Relaxed structures: Sr2AgGeSi2

One point defect at a time was put into Sr2AgGeSi2: Ge-on-Si antisite; Sr vacancy (next to 2 Ag, 2 Ge and 8 Si); O interstitial. The perfect cell has 24 atoms. Its lattice was held, and the atoms relaxed.

A neutral Ge-on-Si antisite in Sr2AgGeSi2 (Fmmm), 24-atom cell, relaxed in r2SCAN:
24
Lattice="-8.5357 0 0 0 -4.6396 -7.3743 0 -4.6396 7.3743" pbc="T T T"
Ge -6.423 -4.64 -6.195
Si -2.097 -4.64 -6.209
Ge -0.034 -4.64 -4.959
Ag -4.208 -4.64 -4.942
Sr -6.404 -6.953 -3.692
Sr -6.404 -2.326 -3.692
Ge -4.27 -4.64 -2.379
Ag -0.005 -4.64 -2.382
Si -6.372 -4.64 -1.172
Si -2.172 -4.64 -1.17
Sr -0.001 -6.998 -0.001
Sr -4.27 -6.927 0
Sr -4.27 -2.353 0
Sr -0.001 -2.282 -0.001
Si -6.37 -4.64 1.176
Si -2.172 -4.64 1.175
Ge -4.27 -4.64 2.389
Ag -0.003 -4.64 2.386
Sr -2.134 -6.953 3.69
Sr -2.134 -2.326 3.69
Ag -4.263 -4.64 4.971
Ge -0.006 -4.64 4.968
Si -6.437 -4.64 6.155
Si -2.099 -4.64 6.195

A neutral Ge-on-Si antisite in Sr2AgGeSi2 (Fmmm), 24-atom cell, relaxed in PBEsol:
24
Lattice="-8.482 0 0 0 -4.5614 -7.3215 0 -4.5614 7.3215" pbc="T T T"
Si -2.094 -4.561 -6.159
Ge -6.374 -4.561 -6.146
Ag -4.185 -4.561 -4.901
Ge -0.034 -4.561 -4.917
Sr -6.363 -6.837 -3.664
Sr -6.363 -2.286 -3.664
Ge -4.243 -4.561 -2.368
Ag -0.004 -4.561 -2.373
Si -6.342 -4.561 -1.169
Si -2.147 -4.561 -1.167
Sr -0.003 -6.879 -0.002
Sr -4.241 -6.808 0
Sr -4.241 -2.315 0
Sr -0.003 -2.243 -0.002
Si -6.34 -4.561 1.174
Si -2.147 -4.561 1.173
Ge -4.243 -4.561 2.378
Ag -0.002 -4.561 2.377
Sr -2.121 -6.836 3.664
Sr -2.121 -2.287 3.664
Ag -4.235 -4.561 4.928
Ge -0.006 -4.561 4.926
Si -6.387 -4.561 6.106
Si -2.096 -4.561 6.144

A neutral Sr vacancy (next to 2 Ag, 2 Ge and 8 Si) in Sr2AgGeSi2 (Fmmm), 24-atom cell, relaxed in r2SCAN:
{"group": "Amm2", "cell": {"a": 8.536, "b": 14.749, "c": 9.279}, "sites": [["Ag", "4d", 0, 0.1625, 0.4998], ["Ag", "4e", 0.5, 0.1615, 0.0016], ["Ge", "4d", 0, 0.1616, 0.9975], ["Ge", "4e", 0.5, 0.1615, 0.505], ["Si", "8f", 0.2448, 0.0788, 0.9957], ["Si", "8f", 0.2567, 0.0788, 0.5013], ["Sr", "2a", 0, 0, 0.2477], ["Sr", "2a", 0, 0, 0.7485], ["Sr", "2b", 0.5, 0, 0.7516], ["Sr", "8f", 0.2536, 0.2469, 0.2506]]}

A neutral Sr vacancy (next to 2 Ag, 2 Ge and 8 Si) in Sr2AgGeSi2 (Fmmm), 24-atom cell, relaxed in PBEsol:
{"group": "Amm2", "cell": {"a": 8.482, "b": 14.643, "c": 9.123}, "sites": [["Ag", "4d", 0, 0.1631, 0.4997], ["Ag", "4e", 0.5, 0.1623, 0.0019], ["Ge", "4d", 0, 0.162, 0.9975], ["Ge", "4e", 0.5, 0.1618, 0.5036], ["Si", "8f", 0.2463, 0.0793, 0.996], ["Si", "8f", 0.2552, 0.0794, 0.5017], ["Sr", "2a", 0, 0, 0.2478], ["Sr", "2a", 0, 0, 0.7489], ["Sr", "2b", 0.5, 0, 0.7515], ["Sr", "8f", 0.253, 0.2476, 0.2505]]}

A neutral O interstitial in Sr2AgGeSi2 (Fmmm), 24-atom cell, relaxed in r2SCAN:
25
Lattice="-8.5357 0 0 0 -4.6396 -7.3743 0 -4.6396 7.3743" pbc="T T T"
Si -2.01 -4.608 -6.168
Si -6.37 -4.438 -6.099
Ge -8.49 -4.56 -4.923
Ag -4.188 -4.61 -4.934
Sr -6.349 -6.922 -3.683
Sr -2.083 -6.884 -3.688
Ge -4.211 -4.68 -2.345
Ag -8.478 -4.638 -2.347
O -6.196 -1.621 -1.332
Si -6.301 -4.869 -1.127
Si -2.121 -4.587 -1.127
Sr -8.305 -2.235 -0.054
Sr -4.273 -2.332 -0.013
Sr -8.508 -6.917 0.079
Sr -4.193 -6.922 0.086
Si -6.309 -4.603 1.201
Si -2.109 -4.598 1.211
Ge -4.212 -4.654 2.424
Ag -8.477 -4.596 2.434
Sr -6.338 -6.915 3.751
Sr -2.077 -6.893 3.751
Ag -4.155 -4.407 4.987
Ge -8.524 -4.328 5.005
Si -6.367 -4.597 6.241
Si -2.024 -4.66 6.255

A neutral O interstitial in Sr2AgGeSi2 (Fmmm), 24-atom cell, relaxed in PBEsol:
25
Lattice="-8.482 0 0 0 -4.5614 -7.3215 0 -4.5614 7.3215" pbc="T T T"
Si -2.006 -4.527 -6.118
Si -6.317 -4.342 -6.05
Ge -8.428 -4.475 -4.882
Ag -4.16 -4.529 -4.892
Sr -6.304 -6.806 -3.665
Sr -2.071 -6.763 -3.671
Ag -8.423 -4.573 -2.336
Ge -4.185 -4.616 -2.337
O -6.186 -1.624 -1.306
Si -6.273 -4.81 -1.124
Si -2.096 -4.499 -1.127
Sr -4.248 -2.29 -0.014
Sr -8.265 -2.194 -0.047
Sr -8.461 -6.803 0.082
Sr -4.154 -6.806 0.084
Si -6.279 -4.527 1.198
Si -2.083 -4.514 1.209
Ge -4.182 -4.59 2.413
Ag -8.421 -4.523 2.425
Sr -6.296 -6.79 3.729
Sr -2.06 -6.781 3.723
Ag -4.13 -4.335 4.946
Ge -8.468 -4.225 4.959
Si -2.018 -4.59 6.197
Si -6.315 -4.501 6.191
